Tetragonal V2Co4PtGeSi4 from first principles

This crystal was modelled from RuCo2GeSi2 (P4mm; itself made from CoSi by substitution) by replacing 50% of the Ge by Pt in an ordered pattern, then replacing Ru by V.

We optimised the atoms and lattice with plane-wave PBEsol in VASP, keeping the symmetry. We then ran r2SCAN (VASP) on the result. For comparison we relaxed it with the machine-learned potential MACE-MPA-0.

Computing times, on virtual CPUs of a shared Intel Xeon server
Method | k-points | One run
PBEsol (VASP) | 8×8×8 | not given
r2SCAN (VASP) | 8×8×8 | not given
MS1 (VASP) | 8×8×8 | not given
MACE-MPA-0 | n/a | under 1 s on 1 CPU
PBEsol+DMFT (w2dynamics) | 10×10×10 | 12 min on 16 CPUs
One run is the wall time to compute the 12-atom cell from scratch, at fixed geometry with those k-points, plus any analysis of its bands, orbitals and charges, which differs between methods. DMFT's k-points and times are for primitive cells, which can have fewer atoms, and one run covers its bands and all the iterations of its loop.

The density of states is a broadened average over interpolated bands, and can be 20% or more from the value at the Fermi level itself. The spins were started parallel, and another order may lie lower.

The crystal is tetragonal (I4mm). Its primitive cell in POSCAR format:
V2Co4PtGeSi4
1.0
-2.664 2.664 0
-2.664 -2.664 0
2.664 0 9.8061
Si Co Pt Ge V
4 4 1 1 2
Direct
0.4184 0.9184 0.8368
0.9208 0.4208 0.8417
0.0673 0.5673 0.1347
0.5682 0.0682 0.1364
0.9946 0.9946 0.9891
0.4946 0.4946 0.9891
0.3531 0.3531 0.7062
0.8531 0.8531 0.7062
0.2521 0.7521 0.5042
0.7639 0.2639 0.5279
0.1569 0.1569 0.3139
0.6569 0.6569 0.3139

Formation energy (eV/atom): PBEsol gives −0.489, MACE-MPA-0 gives −0.432
Spin moment per atom (μB): PBEsol gives 0.16, r2SCAN gives 0.26
Volume per atom (Å³): PBEsol gives 11.60, MACE-MPA-0 gives 11.79
Bulk modulus (GPa): MACE-MPA-0 gives 216
Density of states within 0.4 eV of E_F (states/eV per atom): PBEsol gives 0.71, r2SCAN gives 0.41

It has no band gap in PBEsol, and the states at the Fermi level are mainly Co d and V d. Dynamical mean-field theory (PBEsol+DMFT in w2dynamics; U = 7.3 eV and J = 0.88 eV on Co d; U = 4.9 eV and J = 0.64 eV on V d) describes the paramagnet at 600 K. Such results depend on U and J. The paramagnet is a Fermi liquid. It has a mass enhancement of 1.4 and no large unscreened d moment.

At 0 K, MACE-MPA-0 finds a vibration that is very soft or unstable.